Crystal record: LuAlHfO5 (Amm2)

The starting structure is that of Al2TiO5 (Cmcm), with Ti replaced by Hf and half of the Al replaced by Lu in one ordered arrangement.

How was it computed?
We optimised the atoms and lattice with plane-wave r2SCAN in VASP, keeping the symmetry. We then ran the hybrid HSE06@PBE (GPAW) on the result. For comparison we relaxed it with PBEsol (VASP).

Computing times, on virtual CPUs of a shared Intel Xeon server
Method | k-points | One run
r2SCAN (VASP) | 3×8×8 | not given
r2SCAN (GPAW) | 3×8×8 | 31 min on 8 CPUs
PBEsol (VASP) | 3×8×8 | not given
mBJ (VASP) | 3×8×8 | not given
HSE06@PBE (GPAW) | 2×4×4 | 9.8 min on 8 CPUs
One run is the wall time to compute the 16-atom cell from scratch, at fixed geometry with those k-points, plus any analysis of its bands, orbitals and charges, which differs between methods.

A machine-learned potential finds that this structure, once disturbed, distorts and gains at least 35 meV per atom.

What does the calculation predict?
Property | r2SCAN | HSE06@PBE | PBEsol
Band gap (eV) | 4.00 | 5.60 | 3.43
Formation energy (eV/atom) | −3.561 | n/a | −3.338
Volume per atom (Å³) | 12.97 | n/a | 12.90
Harmonic-mean electron mass (m_e) | 0.556 | n/a | 0.514
Harmonic-mean hole mass (m_e) | 1.85 | n/a | 1.75

In r2SCAN the gap is indirect; the valence edge is mainly O p and Lu f. mBJ in the program VASP disagrees on the harmonic-mean hole mass, giving 2.87 m_e.

What is known of its stability?
At 0 K, the machine-learned potential MACE-MPA-0 finds it unstable, with imaginary vibration at the zone centre (down to 70i cm⁻¹).

Where are the atoms?
Orthorhombic, Amm2 (No. 38), with a = 10.438 Å, b = 3.850 Å, c = 10.330 Å
O 4c (0.3348, 0, 0.8131), 4c (0.1879, 0, 0.2152), 4c (0.3730, 0, 0.5303), 4c (0.1396, 0, 0.4444), 2b (1/2, 0, 0.2521), 2a (0, 0, 0.7432)
Al 4c (0.3113, 0, 0.3629)
Lu 4c (0.1965, 0, 0.6378)
Hf 2b (1/2, 0, 0.6805), 2a (0, 0, 0.3166)